Relaxed structures: WSiGe

Films of WSiGe with (010) faces were cut to different thicknesses. Each has the bulk's composition, and bare surfaces. Indices refer to the conventional cell of the ordered crystal (Pmmn). On the tetragonal axes of the simpler crystal in which Ge and Si aren't told apart, (010) is of the type {001}. The in-plane lattice was held at the bulk's, and all atoms relaxed.

WSiGe (Pmmn), relaxed in PBEsol (GPAW):
{"group": "Pmmn", "origin": 2, "cell": {"a": 3.252, "b": 8.008, "c": 6.53}, "sites": [["Ge", "4e", 0.25, 0.5842, 0.3706], ["Si", "4e", 0.25, 0.5871, 0.8797], ["W", "2a", 0.25, 0.25, 0.367], ["W", "2a", 0.25, 0.25, 0.8825]]}

The (010) surface of WSiGe (Pmmn), 4.0 Å film, relaxed in PBEsol (GPAW):
6
Lattice="3.2516 0 0 0 6.5302 0 0 0 15.6496" pbc="T T F"
Ge 0 0 6.459
Si 0 3.265 6.616
W 1.626 1.678 7.825
W 1.626 4.852 7.825
Si 0 3.265 9.034
Ge 0 0 9.19

The (010) surface of WSiGe (Pmmn), 8.0 Å film, relaxed in PBEsol (GPAW):
12
Lattice="3.2516 0 0 0 6.5302 0 0 0 19.6488" pbc="T T F"
Ge 0 6.517 6.368
Si 0 3.267 6.658
W 1.626 1.682 7.875
W 1.626 4.849 7.867
Ge 0 0.016 9.112
Si 0 3.24 9.169
Si 1.626 1.658 10.48
Ge 1.626 4.882 10.537
W 0 0.048 11.782
W 0 3.216 11.774
Si 1.626 1.63 12.991
Ge 1.626 4.911 13.281

The (010) surface of WSiGe (Pmmn), 12.0 Å film, relaxed in PBEsol (GPAW):
18
Lattice="3.2516 0 0 0 6.5302 0 0 0 23.648" pbc="T T F"
Ge 0 6.522 6.356
Si 0 3.267 6.645
W 1.626 4.847 7.837
W 1.626 1.683 7.86
Ge 0 0.027 9.098
Si 0 3.231 9.146
Si 1.626 1.655 10.505
Ge 1.626 4.882 10.486
W 0 0.054 11.824
W 0 3.22 11.824
Si 1.626 1.655 13.143
Ge 1.626 4.882 13.162
Si 0 3.231 14.502
Ge 0 0.027 14.55
W 1.626 1.683 15.788
W 1.626 4.847 15.811
Si 0 3.267 17.003
Ge 0 6.522 17.292

The (010) surface of WSiGe (Pmmn), 16.0 Å film, relaxed in PBEsol (GPAW):
24
Lattice="3.2516 0 0 0 6.5302 0 0 0 27.6472" pbc="T T F"
Ge 0 6.519 6.347
Si 0 3.268 6.64
W 1.626 4.847 7.841
W 1.626 1.683 7.864
Ge 0 0.026 9.092
Si 0 3.23 9.142
Si 1.626 1.652 10.497
Ge 1.626 4.882 10.48
W 0 0.048 11.814
W 0 3.22 11.818
Si 1.626 1.665 13.116
Ge 1.626 4.866 13.147
Ge 0 0.031 14.5
Si 0 3.232 14.531
W 1.626 1.678 15.829
W 1.626 4.85 15.833
Ge 0 0.015 17.167
Si 0 3.246 17.15
Si 1.626 1.668 18.505
Ge 1.626 4.872 18.555
W 0 0.05 19.806
W 0 3.215 19.784
Si 1.626 1.629 21.007
Ge 1.626 4.909 21.3
